LiTi3S6 (P-3m1)

LiTi3S6 was modelled from LiMo3Se6 (P-3m1; itself made from LiTi3Se6 by substitution) by replacing Se by S, then replacing Mo by Ti.

Method
VASP relaxed the cell in PBE+D3(BJ), with PBE PAW potentials (Li_sv, S, Ti_sv), a 520 eV cutoff, Gaussian smearing of 0.1 eV.

Computing times, on virtual CPUs of a shared server
Method | k-points | One run
PBE+D3(BJ) (VASP) | 11×11×2 | 3.7 min on 1 CPU
One run is the wall time to compute the 10-atom cell from scratch, at fixed geometry with those k-points, plus any analysis of its bands, orbitals and charges, which differs between methods.

The density of states is a broadened average over interpolated bands, and can be 20% or more from the value at the Fermi level itself. The formation energy's elemental references include the S8 molecule.

Properties
Property | PBE+D3(BJ)
Formation energy (eV/atom) | −1.496
Volume per atom (Å³) | 16.80
Density of states at E_F (states/eV per atom) | 0.36

It has no band gap in PBE+D3(BJ), and the states at the Fermi level are mainly Ti d.

Structure
The crystal is trigonal, P-3m1 (No. 164), with a = 3.365 Å, c = 17.140 Å. Its sites are Li 1b (0, 0, 1/2); S 2d (1/3, 2/3, 0.4088), 2d (2/3, 1/3, 0.2391), 2d (1/3, 2/3, 0.0833); Ti 1a (0, 0, 0), 2c (0, 0, 0.3206).